Relaxed structures: InAlO3

Biaxial strain was applied to InAlO3 in the (0001) plane. Positive strain is tensile. Indices refer to the conventional cell of the ordered crystal (P63/mmc). The atoms and the rest of the lattice relaxed, so that the only stress is the imposed one.

InAlO3 (P63/mmc), -0.5% biaxial strain in the (0001) plane, relaxed in PBEsol (VASP):
{"group": "P6_3/mmc", "cell": {"a": 3.239, "c": 11.958}, "sites": [["Al", "2c", "1/3", "2/3", 0.25], ["In", "2a", 0, 0, 0], ["O", "2b", 0, 0, 0.25], ["O", "4f", "1/3", "2/3", 0.0921]]}

InAlO3 (P63/mmc), +0.5% biaxial strain in the (0001) plane, relaxed in PBEsol (VASP):
{"group": "P6_3/mmc", "cell": {"a": 3.272, "c": 11.854}, "sites": [["Al", "2c", "1/3", "2/3", 0.25], ["In", "2a", 0, 0, 0], ["O", "2b", 0, 0, 0.25], ["O", "4f", "1/3", "2/3", 0.0914]]}

InAlO3 (P63/mmc), +1% biaxial strain in the (0001) plane, other dimensions held, relaxed in PBEsol (VASP):
{"group": "P6_3/mmc", "cell": {"a": 3.288, "c": 11.906}, "sites": [["Al", "2c", "1/3", "2/3", 0.25], ["In", "2a", 0, 0, 0], ["O", "2b", 0, 0, 0.25], ["O", "4f", "1/3", "2/3", 0.0913]]}
